Relaxed structures: IrNi5

In IrNi5, a fraction x of the Ni atoms was replaced by Pd. Every composition used one cell of 6 atoms with 5 of these sites, and the atoms and the lattice relaxed.

IrNi5 (Amm2), spin-polarized, relaxed in PBEsol (VASP):
{"group": "Amm2", "cell": {"a": 4.079, "b": 2.549, "c": 12.897}, "sites": [["Ir", "2b", 0.5, 0, 0.1157], ["Ni", "2a", 0, 0, 0.3376], ["Ni", "2a", 0, 0, 0.6734], ["Ni", "2a", 0, 0, 0.9998], ["Ni", "2b", 0.5, 0, 0.4463], ["Ni", "2b", 0.5, 0, 0.7853]]}

IrNi3Pd2 (Amm2), spin-polarized, relaxed in PBEsol (VASP):
{"group": "Amm2", "cell": {"a": 4.312, "b": 2.636, "c": 13.373}, "sites": [["Ir", "2b", 0.5, 0, 0.1168], ["Ni", "2a", 0, 0, 0.0015], ["Ni", "2a", 0, 0, 0.3417], ["Ni", "2b", 0.5, 0, 0.7799], ["Pd", "2a", 0, 0, 0.6747], ["Pd", "2b", 0.5, 0, 0.4434]]}

IrNi2Pd3 (Amm2), spin-polarized, relaxed in PBEsol (VASP):
{"group": "Amm2", "cell": {"a": 4.359, "b": 2.685, "c": 13.561}, "sites": [["Ir", "2b", 0.5, 0, 0.8883], ["Ni", "2a", 0, 0, 0.6643], ["Ni", "2b", 0.5, 0, 0.5464], ["Pd", "2a", 0, 0, 0.0069], ["Pd", "2a", 0, 0, 0.3277], ["Pd", "2b", 0.5, 0, 0.2082]]}

IrPd5 (Amm2), relaxed in PBEsol (VASP):
{"group": "Amm2", "cell": {"a": 4.516, "b": 2.723, "c": 14.121}, "sites": [["Ir", "2b", 0.5, 0, 0.1165], ["Pd", "2a", 0, 0, 0.0043], ["Pd", "2a", 0, 0, 0.3375], ["Pd", "2a", 0, 0, 0.6686], ["Pd", "2b", 0.5, 0, 0.4508], ["Pd", "2b", 0.5, 0, 0.7805]]}
